Relaxed structures: Fe5Ir

Films of Fe5Ir with (100) faces were cut to different thicknesses. Each has the bulk's composition, and bare surfaces. Indices refer to the conventional cell of the ordered crystal (Cmmm). On the cubic axes of the simpler crystal in which Fe and Ir aren't told apart, (100) is of the type {110}. The in-plane lattice was held at the bulk's, and all atoms relaxed.

The (100) surface of Fe5Ir (Cmmm), 4.0 Å film, spin-polarized, relaxed in PBEsol:
12
Lattice="8.6424 0 0 0 4.0403 0 0 0 15.0205" pbc="T T F"
Fe 4.321 0 6.504
Fe 2.805 2.02 6.49
Fe 5.837 2.02 6.49
Fe 1.436 0 6.555
Fe 7.206 0 6.555
Ir 0 2.02 6.613
Ir 4.321 2.02 8.407
Fe 0 0 8.516
Fe 2.885 0 8.465
Fe 5.758 0 8.465
Fe 1.516 2.02 8.53
Fe 7.127 2.02 8.53

The (100) surface of Fe5Ir (Cmmm), 6.1 Å film, spin-polarized, relaxed in PBEsol:
18
Lattice="8.6424 0 0 0 4.0403 0 0 0 17.0409" pbc="T T F"
Fe 1.446 0 6.514
Fe 7.197 0 6.514
Fe 2.837 2.02 6.517
Fe 5.806 2.02 6.517
Fe 4.321 0 6.575
Ir 0 2.02 6.565
Fe 0 0 8.52
Fe 2.828 0 8.52
Fe 5.814 0 8.52
Fe 1.499 2.02 8.52
Ir 4.321 2.02 8.52
Fe 7.144 2.02 8.52
Fe 1.446 0 10.527
Fe 4.321 0 10.466
Fe 7.197 0 10.527
Ir 0 2.02 10.475
Fe 2.837 2.02 10.524
Fe 5.806 2.02 10.524

The (100) surface of Fe5Ir (Cmmm), 8.1 Å film, spin-polarized, relaxed in PBEsol:
24
Lattice="8.6424 0 0 0 4.0403 0 0 0 19.0614" pbc="T T F"
Fe 1.451 0 6.519
Fe 4.321 0 6.548
Fe 7.191 0 6.519
Fe 2.834 2.02 6.518
Fe 5.808 2.02 6.518
Ir 0 2.02 6.554
Fe 0 0 8.532
Fe 2.839 0 8.515
Fe 5.803 0 8.515
Fe 1.477 2.02 8.519
Ir 4.321 2.02 8.502
Fe 7.165 2.02 8.519
Fe 1.482 0 10.547
Fe 4.321 0 10.529
Fe 7.16 0 10.547
Fe 2.844 2.02 10.543
Fe 5.798 2.02 10.543
Ir 0 2.02 10.56
Fe 0 0 12.513
Fe 2.87 0 12.542
Fe 5.772 0 12.542
Fe 1.487 2.02 12.543
Ir 4.321 2.02 12.507
Fe 7.155 2.02 12.543
